Orthorhombic Sn2InNbO6 from first principles

This crystal was modelled from Pb2InNbO6 (Amm2; itself made from PbZrO3 by substitution) by replacing Pb by Sn.

VASP relaxed the cell in PBE, with PBE PAW potentials (O, Nb_sv, In_d, Sn_d), a 520 eV cutoff, Gaussian smearing of 0.02 eV. A copy was also relaxed with the machine-learned potential SevenNet-0.

Computing times, on virtual CPUs of a shared server
Method | k-points | One run
PBE (VASP) | 3×6×6 | 2.5 min on 1 CPU
TPSS (VASP) | 3×6×6 | 4.3 min on 2 CPUs
SevenNet-0 | n/a | under 1 s on 1 CPU
One run is the wall time to compute the 10-atom cell from scratch, at fixed geometry with those k-points, plus any analysis of its bands, orbitals and charges, which differs between methods.

The crystal is orthorhombic (Amm2). Its primitive cell in POSCAR format:
Sn2InNbO6
1.0
0 0 8.0088
0.0997 -4.3541 0
4.3553 0.0046 0
O Nb In Sn
6 1 1 2
Direct
0 0.065 0.542
0 0.542 0.065
0.7653 0.5807 0.5807
0.5 0.0205 0.5979
0.5 0.5979 0.0205
0.2347 0.5807 0.5807
0 0.4822 0.4822
0.5 0.4944 0.4944
0.7204 0.9253 0.9253
0.2796 0.9253 0.9253

Nb has 4 O at 1.83 to 1.98 Å; In has 6 O at 2.10 to 2.34 Å; Sn has 3 O at 2.18 to 2.30 Å.

Band gap (eV): PBE gives 1.94
Formation energy (eV/atom): PBE gives −1.791, SevenNet-0 gives −1.780
Volume per atom (Å³): PBE gives 15.19, SevenNet-0 gives 15.46
Harmonic-mean electron mass (m_e): PBE gives 0.803
Harmonic-mean hole mass (m_e): PBE gives 0.66

In PBE the gap is indirect; the valence edge is mainly O p and Sn s; the conduction edge is mainly In s and Nb d.

At 0 K, SevenNet-0 finds it unstable against strain.